Crystal record: Sr2Mn2CP2 (C2/m)

This crystal was modelled from Sr2Fe2CP2 (C2/m) by replacing Fe by Mn.

How was it computed?
We optimised the atoms and lattice with plane-wave r2SCAN in VASP, keeping the symmetry. For comparison we relaxed it with PBEsol (GPAW) and the machine-learned potential PET-OMat-S.

Computing times, on virtual CPUs of a shared Intel Xeon server
Method | k-points | One run
r2SCAN (VASP) | 11×11×7 | not given
r2SCAN (GPAW) | 11×11×7 | 16 min on 8 CPUs
PBEsol (GPAW) | 11×11×7 | 5 min on 8 CPUs
MS-B86bl (VASP) | 11×11×7 | not given
PET-OMat-S | n/a | under 1 s on 1 CPU
PBEsol+DMFT (w2dynamics) | 10×10×10 | not given
One run is the wall time to compute the 7-atom cell from scratch, at fixed geometry with those k-points, plus any analysis of its bands, orbitals and charges, which differs between methods. DMFT's k-points and times are for primitive cells, which can have fewer atoms, and one run covers its bands and all the iterations of its loop.

The properties listed below are for a state with no moment on Mn. The formation energy's elemental references include diamond-cubic C, antiferromagnetic fcc Mn and orthorhombic P. The density of states is a broadened average over interpolated bands, and can be 20% or more from the value at the Fermi level itself. A review of the runs doubts the density of states, as the average over energy may be far from the value at the Fermi level itself, and can even change the other way.

Where are the atoms?
{"space_group": "C2/m (No. 12)", "abc_angstrom": [10.834, 3.859, 7.117], "angles": [90, 123.43, 90], "sites": [["C", "2a", 0, 0, 0], ["P", "4i", 0.2003, 0, 0.7662], ["Mn", "4i", 0.1863, 0, 0.0667], ["Sr", "4i", 0.5596, 0, 0.3171]]}

What does the calculation predict?
Method | Formation energy (eV/atom) | Volume per atom (Å³) | Bulk modulus (GPa) | Density of states at E_F (states/eV per atom)
r2SCAN | −0.630 | 17.74 | n/a | 0.60
PBEsol | −0.671 | 17.30 | n/a | 0.64
PET-OMat-S | −0.656 | 17.94 | 70 | n/a

It has no band gap in r2SCAN, and the states at the Fermi level are mainly Mn d. Dynamical mean-field theory (PBEsol+DMFT in w2dynamics; U = 6 eV and J = 0.76 eV on Mn d; a static U of 2 eV on P p) describes the paramagnet at 600 K. Such results depend on U and J, and some true Mott insulators stay metals. The paramagnet is a Fermi liquid. It has a mass enhancement of 1.4 and no large unscreened d moment.

What is known of its stability?
At 0 K, PET-OMat-S finds no imaginary vibration in a supercell of 56 atoms.